Computed properties of Mg6La2Ge3 (P-62m)

The starting structure is a calculated one from the Alexandria database (agm002161642).

Method
We optimised the atoms and lattice with plane-wave r2SCAN in our DFT code, keeping the symmetry. We then ran the hybrid HSE06 (our DFT code) and LDA+SOC (VASP) on the result. For comparison we relaxed it with PBEsol (our DFT code).

Computing times, on virtual CPUs of a shared AMD EPYC server
Method | k-points | One run
r2SCAN (our DFT code) | 4×4×7 | 52 s on 1 CPU
r2SCAN (VASP) | 4×4×7 | not given
PBEsol (our DFT code) | 4×4×7 | 35 s on 1 CPU
LDA+SOC (VASP) | 4×4×7 | not given
TM (VASP) | 4×4×7 | not given
r2SCAN+SOC (our DFT code) | 4×4×7 | 69 s on 2 CPUs
HSE06 (our DFT code) | 4×4×7 | 68 s on 6 CPUs
One run is the wall time to compute the 11-atom cell from scratch, at fixed geometry with those k-points, plus any analysis of its bands, orbitals and charges, which differs between methods.

HSE06 tends to make a metal's bands too wide and its moments too large, so a GGA is often nearer to measurement. The density of states is a broadened average over interpolated bands, and can be 20% or more from the value at the Fermi level itself.

Structure
The crystal is hexagonal (P-62m). Its primitive cell in fractional coordinates:
a, b, c = 8.256, 8.256, 4.373 Å; α, β, γ = 90°, 90°, 120°
Mg 0.2049 0 0
Mg 0.7951 0.7951 0
Mg 0 0.2049 0
Mg 0.7081 0 0.5
Mg 0.2919 0.2919 0.5
Mg 0 0.7081 0.5
Ge 0.3876 0 0.5
Ge 0.6124 0.6124 0.5
Ge 0 0.3876 0.5
La 0.3333 0.6667 0
La 0.6667 0.3333 0

Properties
Property | Method and value
Formation energy (eV/atom) | r2SCAN gives −0.491, PBEsol gives −0.437
Volume per atom (Å³) | r2SCAN gives 23.46, PBEsol gives 22.91
Bulk modulus (GPa) | PBEsol gives 55
Density of states within 0.4 eV of E_F (states/eV per atom) | r2SCAN gives 0.19, HSE06 gives 0.15, PBEsol gives 0.24, LDA+SOC gives 0.24
Shear modulus (GPa) | PBEsol gives 40
Debye temperature from elasticity (K) | PBEsol gives 356
Highest phonon at Γ (cm⁻¹) | PBEsol gives 314

It has no band gap in r2SCAN. It has none in HSE06 either.

Stability
At 0 K, PBEsol finds no imaginary vibration at the zone centre.